Relaxed structures: BiO2

In BiO2, every O atom was replaced by S or Se. Each began in the structure of BiO2, and the atoms and the lattice relaxed within its symmetry.

BiS2 (C2/c), unstable to distortion according to a learned potential, relaxed in r2SCAN (VASP):
{"group": "C2/c", "cell": {"a": 12.542, "b": 7.144, "c": 7.255, "beta": 110.83}, "sites": [["Bi", "4d", 0.25, 0.25, 0.5], ["Bi", "4e", 0, 0.3509, 0.75], ["S", "8f", 0.0781, 0.0362, 0.6029], ["S", "8f", 0.1577, 0.433, 0.128]]}

BiS2 (C2/c), unstable to distortion according to a learned potential, relaxed in PBEsol (VASP):
{"group": "C2/c", "cell": {"a": 12.288, "b": 7.081, "c": 7.218, "beta": 111.03}, "sites": [["Bi", "4d", 0.25, 0.25, 0.5], ["Bi", "4e", 0, 0.3494, 0.75], ["S", "8f", 0.0805, 0.0322, 0.6071], ["S", "8f", 0.1592, 0.431, 0.128]]}

BiSe2 (Ibam), unstable to distortion according to a learned potential, relaxed in r2SCAN (VASP):
{"group": "Ibam", "cell": {"a": 5.91, "b": 7.572, "c": 15.151}, "sites": [["Bi", "4b", 0, 0.5, 0.25], ["Bi", "4c", 0, 0, 0], ["Se", "16k", 0.2359, 0.2502, 0.125]]}

BiSe2 (Ibam), unstable to distortion according to a learned potential, relaxed in PBEsol (VASP):
{"group": "Ibam", "cell": {"a": 5.815, "b": 7.528, "c": 15.077}, "sites": [["Bi", "4b", 0, 0.5, 0.25], ["Bi", "4c", 0, 0, 0], ["Se", "16k", 0.235, 0.2499, 0.375]]}
